Relaxed structures: HfMoC2

In HfMoC2, one Hf atom in 9 was replaced by Na, Zr or Nb. All runs used one cell of 36 atoms, in which the atoms and the lattice relaxed.

Na substituting for Hf in HfMoC2 (P-3m1), 1 in 9, relaxed in PBE:
{"group": "R-3m", "cell": {"a": 9.407, "c": 16.766}, "sites": [["C", "18h", 0.1013, 0.5507, 0.7583], ["C", "18h", 0.1106, 0.5553, 0.4218], ["C", "18h", 0.111, 0.222, 0.4205], ["Hf", "6c", 0, 0, 0.3316], ["Hf", "18f", 0, 0.3283, 0], ["Mo", "3b", 0, 0, 0.5], ["Mo", "6c", 0, 0, 0.1655], ["Mo", "18g", 0, 0.3327, 0.5], ["Na", "3a", 0, 0, 0]]}

Zr substituting for Hf in HfMoC2 (P-3m1), 1 in 9, relaxed in PBE:
{"group": "R-3m", "cell": {"a": 9.468, "c": 16.648}, "sites": [["C", "18h", 0.1096, 0.5548, 0.7553], ["C", "18h", 0.1111, 0.5555, 0.4214], ["C", "18h", 0.1111, 0.2222, 0.4212], ["Hf", "6c", 0, 0, 0.3332], ["Hf", "18f", 0, 0.3334, 0], ["Mo", "3b", 0, 0, 0.5], ["Mo", "6c", 0, 0, 0.1669], ["Mo", "18g", 0, 0.3327, 0.5], ["Zr", "3a", 0, 0, 0]]}

Nb substituting for Hf in HfMoC2 (P-3m1), 1 in 9, relaxed in PBE:
{"group": "R-3m", "cell": {"a": 9.421, "c": 16.667}, "sites": [["C", "18h", 0.1096, 0.2191, 0.0876], ["C", "18h", 0.111, 0.5555, 0.088], ["C", "18h", 0.1111, 0.2222, 0.7549], ["Hf", "6c", 0, 0, 0.3332], ["Hf", "18f", 0, 0.3312, 0], ["Mo", "3b", 0, 0, 0.5], ["Mo", "6c", 0, 0, 0.166], ["Mo", "18g", 0, 0.3333, 0.5], ["Nb", "3a", 0, 0, 0]]}
